Relaxed structures: W3MoTe8

Biaxial strain was applied to W3MoTe8 in the (010) plane. Positive strain is tensile. Indices refer to the conventional cell of the ordered crystal (Pmm2). On the hexagonal axes of the simpler crystal in which Mo and W aren't told apart, (010) is of the type {0001}. The atoms and the rest of the lattice relaxed, so that the only stress is the imposed one.

W3MoTe8 (Pmm2), -1.5% biaxial strain in the (010) plane, relaxed in rev-vdW-DF2 (VASP):
{"group": "Pmm2", "cell": {"a": 3.483, "b": 14.207, "c": 6.033}, "sites": [["Mo", "1a", 0, 0, 0.8326], ["Te", "2g", 0, 0.1294, 0.1659], ["Te", "2g", 0, 0.3702, 0.8334], ["Te", "2h", 0.5, 0.1295, 0.6673], ["Te", "2h", 0.5, 0.3702, 0.3334], ["W", "1b", 0, 0.5, 0.1667], ["W", "1c", 0.5, 0, 0.3341], ["W", "1d", 0.5, 0.5, 0.6666]]}

W3MoTe8 (Pmm2), +1.5% biaxial strain in the (010) plane, relaxed in rev-vdW-DF2 (VASP):
{"group": "Pmm2", "cell": {"a": 3.589, "b": 13.991, "c": 6.217}, "sites": [["Mo", "1a", 0, 0, 0.8325], ["Te", "2g", 0, 0.1284, 0.1661], ["Te", "2g", 0, 0.3712, 0.8334], ["Te", "2h", 0.5, 0.1286, 0.6669], ["Te", "2h", 0.5, 0.3712, 0.3335], ["W", "1b", 0, 0.5, 0.1668], ["W", "1c", 0.5, 0, 0.3341], ["W", "1d", 0.5, 0.5, 0.6668]]}

W3MoTe8 (Pmm2), +3% biaxial strain in the (010) plane, relaxed in rev-vdW-DF2 (VASP):
{"group": "Pmm2", "cell": {"a": 3.642, "b": 13.887, "c": 6.309}, "sites": [["Mo", "1a", 0, 0, 0.8324], ["Te", "2g", 0, 0.128, 0.1662], ["Te", "2g", 0, 0.3717, 0.8335], ["Te", "2h", 0.5, 0.1282, 0.6667], ["Te", "2h", 0.5, 0.3716, 0.3336], ["W", "1b", 0, 0.5, 0.1668], ["W", "1c", 0.5, 0, 0.334], ["W", "1d", 0.5, 0.5, 0.6669]]}

W3MoTe8 (Pmm2), +3% biaxial strain in the (010) plane, other dimensions held, relaxed in rev-vdW-DF2 (VASP):
{"group": "Pmm2", "cell": {"a": 3.642, "b": 14.098, "c": 6.309}, "sites": [["Mo", "1a", 0, 0, 0.8326], ["Te", "2g", 0, 0.1262, 0.1666], ["Te", "2g", 0, 0.3734, 0.8332], ["Te", "2h", 0.5, 0.1265, 0.6669], ["Te", "2h", 0.5, 0.3734, 0.3333], ["W", "1b", 0, 0.5, 0.1666], ["W", "1c", 0.5, 0, 0.3344], ["W", "1d", 0.5, 0.5, 0.6666]]}
